Zr3Ti2VPd2 (C2)

This crystal was derived from Ti5VPd2 (P-4m2) by replacing 60% of the Ti by Zr in an ordered pattern.

Method
We optimised the atoms and lattice with plane-wave PBEsol in VASP, keeping the symmetry. We then ran r2SCAN (VASP) on the result. For comparison we relaxed it with the machine-learned potential MACE-MPA-0.

Computing times, on virtual CPUs of a shared Intel Xeon server
Method | k-points | One run
PBEsol (VASP) | 7×7×7 | 3.1 min on 2 CPUs
r2SCAN (VASP) | 7×7×7 | 3.4 min on 4 CPUs
MACE-MPA-0 | n/a | under 1 s on 1 CPU
One run is the wall time to compute the 8-atom cell from scratch, at fixed geometry with those k-points, plus any analysis of its bands, orbitals and charges, which differs between methods.

The density of states is a broadened average over interpolated bands, and can be 20% or more from the value at the Fermi level itself.

Structure
{"space_group": "C2 (No. 5)", "abc_angstrom": [7.358, 7.332, 5.129], "angles": [90, 90.59, 90], "sites": [["Zr", "2a", 0, 0.9954, 0], ["Zr", "4c", 0.1291, 0.3766, 0.2583], ["Ti", "4c", 0.3781, 0.1294, 0.2588], ["V", "2b", 0, 0.9928, 0.5], ["Pd", "4c", 0.2493, 0.7499, 0.2489]]}

Stability
At 0 K, MACE-MPA-0 finds no imaginary vibration in a supercell of 64 atoms. Its PBEsol energy of mixing from Ti5VPd2 and Zr5VPd2 in the P-4m2 structure is +14 meV/atom.

Properties
Formation energy (eV/atom): PBEsol gives −0.271, MACE-MPA-0 gives −0.237
Volume per atom (Å³): PBEsol gives 17.29, MACE-MPA-0 gives 18.22
Bulk modulus (GPa): MACE-MPA-0 gives 125
Density of states within 0.4 eV of E_F (states/eV per atom): PBEsol gives 1.20, r2SCAN gives 1.09

It has no band gap in PBEsol.